Relaxed structures: MgLaNi2Si2

Films of MgLaNi2Si2 with (11-20) faces were cut to different thicknesses. Each has the bulk's composition, and bare surfaces. Indices refer to the conventional cell of the ordered crystal (P-3m1). The in-plane lattice was held at the bulk's, and all atoms relaxed.

MgLaNi2Si2 (P-3m1), relaxed in PBEsol:
{"group": "P-3m1", "cell": {"a": 4.078, "c": 6.906}, "sites": [["La", "1a", 0, 0, 0], ["Mg", "1b", 0, 0, 0.5], ["Ni", "2d", "1/3", "2/3", 0.6456], ["Si", "2d", "1/3", "2/3", 0.2949]]}

The (11-20) surface of MgLaNi2Si2 (P-3m1), 4.1 Å film, relaxed in r2SCAN:
12
Lattice="7.0969 0.002 0 -0.0016 6.9969 0 0 0 15.0395" pbc="T T F"
Mg 3.548 3.499 6.108
La 3.548 0.001 6.582
Si 1.175 2.07 6.574
Si 5.921 4.929 6.574
Ni 6.09 2.688 6.751
Ni 1.006 4.31 6.751
Ni 2.541 2.687 8.289
Ni 4.554 4.311 8.289
La 0 0 8.457
Si 4.723 2.071 8.465
Si 2.372 4.928 8.465
Mg -0.001 3.498 8.931

The (11-20) surface of MgLaNi2Si2 (P-3m1), 4.1 Å film, relaxed in PBEsol:
12
Lattice="7.0637 0.0026 0 -0.001 6.9077 0 0 0 15.0395" pbc="T T F"
Mg 3.531 3.455 6.077
La 3.532 0.001 6.606
Si 1.166 2.024 6.557
Si 5.897 4.886 6.557
Ni 6.057 2.646 6.762
Ni 1.005 4.264 6.762
Ni 2.525 2.645 8.277
Ni 4.537 4.265 8.277
La 0 0 8.434
Si 4.698 2.026 8.482
Si 2.365 4.885 8.482
Mg 0 3.454 8.963

The (11-20) surface of MgLaNi2Si2 (P-3m1), 6.1 Å film, relaxed in r2SCAN:
18
Lattice="7.0969 0.002 0 -0.0016 6.9969 0 0 0 17.0791" pbc="T T F"
Mg 3.548 3.499 6.284
Si 1.15 2.129 6.524
Si 5.945 4.869 6.524
La 3.548 0.001 6.597
Ni 6.001 2.613 6.618
Ni 1.094 4.386 6.618
La 0 0 8.54
Si 4.723 2.088 8.54
Ni 2.428 2.508 8.54
Mg -0.001 3.498 8.54
Ni 4.667 4.491 8.54
Si 2.372 4.911 8.54
La 3.548 0.001 10.482
Ni 6.001 2.613 10.461
Ni 1.094 4.386 10.461
Si 1.15 2.129 10.555
Si 5.945 4.869 10.555
Mg 3.548 3.499 10.795

The (11-20) surface of MgLaNi2Si2 (P-3m1), 6.1 Å film, relaxed in PBEsol:
18
Lattice="7.0637 0.0026 0 -0.001 6.9077 0 0 0 17.0791" pbc="T T F"
Mg 3.531 3.455 6.253
Si 1.144 2.083 6.534
Si 5.918 4.828 6.534
La 3.532 0.001 6.629
Ni 5.966 2.564 6.616
Ni 1.096 4.347 6.616
La 0 0 8.54
Si 4.71 2.052 8.54
Ni 2.426 2.467 8.54
Mg 0 3.454 8.54
Ni 4.636 4.443 8.54
Si 2.353 4.859 8.54
La 3.532 0.001 10.45
Si 1.144 2.083 10.545
Ni 5.966 2.564 10.463
Ni 1.096 4.347 10.463
Si 5.918 4.828 10.545
Mg 3.531 3.455 10.826

The (11-20) surface of MgLaNi2Si2 (P-3m1), 8.2 Å film, relaxed in r2SCAN:
24
Lattice="7.0969 0.002 0 -0.0016 6.9969 0 0 0 19.1186" pbc="T T F"
Mg 3.548 3.499 6.295
La 3.548 0.001 6.516
Si 1.145 2.102 6.524
Si 5.951 4.897 6.524
Ni 6.031 2.659 6.646
Ni 1.065 4.34 6.646
Si 4.729 2.087 8.438
Si 2.367 4.912 8.438
Ni 2.375 2.414 8.513
Ni 4.72 4.585 8.513
La 0 0 8.594
Mg -0.001 3.498 8.675
Mg 3.548 3.499 10.444
La 3.548 0.001 10.525
Ni 5.924 2.415 10.605
Ni 1.171 4.584 10.605
Si 1.18 2.086 10.681
Si 5.915 4.913 10.681
Ni 2.482 2.658 12.473
Ni 4.613 4.341 12.473
La 0 0 12.603
Si 4.693 2.103 12.595
Si 2.402 4.896 12.595
Mg -0.001 3.498 12.824

The (11-20) surface of MgLaNi2Si2 (P-3m1), 8.2 Å film, relaxed in PBEsol:
24
Lattice="7.0637 0.0026 0 -0.001 6.9077 0 0 0 19.1186" pbc="T T F"
Mg 3.531 3.455 6.29
Si 1.128 2.05 6.54
Si 5.934 4.861 6.54
La 3.532 0.001 6.558
Ni 5.995 2.617 6.646
Ni 1.068 4.294 6.646
Si 4.712 2.052 8.452
Ni 2.362 2.34 8.517
Ni 4.701 4.571 8.517
Si 2.351 4.858 8.452
La 0 0 8.609
Mg 0 3.454 8.68
Mg 3.531 3.455 10.438
La 3.532 0.001 10.51
Ni 5.894 2.341 10.602
Ni 1.169 4.569 10.602
Si 1.18 2.051 10.666
Si 5.883 4.86 10.666
Ni 2.463 2.615 12.472
Ni 4.6 4.295 12.472
La 0 0 12.561
Si 4.66 2.051 12.578
Si 2.403 4.86 12.578
Mg 0 3.454 12.829
